Relaxed structures: TaW4N5

One point defect at a time was put into TaW4N5: N vacancy (site 3 of 3); Ta vacancy. The perfect cell has 40 atoms. Its lattice was held, and the atoms relaxed.

A neutral N vacancy (site 3 of 3) in TaW4N5 (P-6m2), 40-atom cell, relaxed in r2SCAN:
{"group": "P-6m2", "cell": {"a": 5.748, "c": 14.395}, "sites": [["N", "2g", 0, 0, 0.1037], ["N", "2g", 0, 0, 0.3048], ["N", "3k", 0.0054, 0.5027, 0.5], ["N", "6n", 0.0001, 0.5, 0.1017], ["N", "6n", 0.5024, 0.0048, 0.3003], ["Ta", "1e", "2/3", "1/3", 0], ["Ta", "3j", 0.1668, 0.3337, 0], ["W", "2i", "2/3", "1/3", 0.2017], ["W", "2i", "2/3", "1/3", 0.4019], ["W", "6n", 0.1632, 0.3264, 0.4028], ["W", "6n", 0.1684, 0.3369, 0.2023]]}

A neutral N vacancy (site 3 of 3) in TaW4N5 (P-6m2), 40-atom cell, relaxed in PBEsol:
{"group": "P-6m2", "cell": {"a": 5.729, "c": 14.315}, "sites": [["N", "2g", 0, 0, 0.1035], ["N", "2g", 0, 0, 0.3053], ["N", "3k", 0.0051, 0.5025, 0.5], ["N", "6n", 0.0004, 0.5002, 0.1019], ["N", "6n", 0.502, 0.004, 0.3002], ["Ta", "1e", "2/3", "1/3", 0], ["Ta", "3j", 0.1667, 0.3335, 0], ["W", "2i", "2/3", "1/3", 0.2015], ["W", "2i", "2/3", "1/3", 0.4014], ["W", "6n", 0.1642, 0.3284, 0.4023], ["W", "6n", 0.1677, 0.3354, 0.2023]]}

A neutral Ta vacancy in TaW4N5 (P-6m2), 40-atom cell, relaxed in r2SCAN:
{"group": "P-6m2", "cell": {"a": 5.748, "c": 14.395}, "sites": [["N", "1b", 0, 0, 0.5], ["N", "2g", 0, 0, 0.1003], ["N", "2g", 0, 0, 0.2976], ["N", "3k", 0.5005, 0.0009, 0.5], ["N", "6n", 0.0036, 0.5018, 0.1061], ["N", "6n", 0.5015, 0.003, 0.2966], ["Ta", "3j", 0.1686, 0.3372, 0], ["W", "2i", "2/3", "1/3", 0.1937], ["W", "2i", "2/3", "1/3", 0.398], ["W", "6n", 0.1695, 0.339, 0.1999], ["W", "6n", 0.1718, 0.3435, 0.3999]]}

A neutral Ta vacancy in TaW4N5 (P-6m2), 40-atom cell, relaxed in PBEsol:
{"group": "P-6m2", "cell": {"a": 5.729, "c": 14.315}, "sites": [["N", "1b", 0, 0, 0.5], ["N", "2g", 0, 0, 0.0997], ["N", "2g", 0, 0, 0.2976], ["N", "3k", 0.0004, 0.5002, 0.5], ["N", "6n", 0.003, 0.5015, 0.1055], ["N", "6n", 0.5011, 0.0022, 0.2971], ["Ta", "3j", 0.169, 0.338, 0], ["W", "2i", "2/3", "1/3", 0.1943], ["W", "2i", "2/3", "1/3", 0.3987], ["W", "6n", 0.1684, 0.3368, 0.3998], ["W", "6n", 0.1692, 0.3384, 0.2]]}
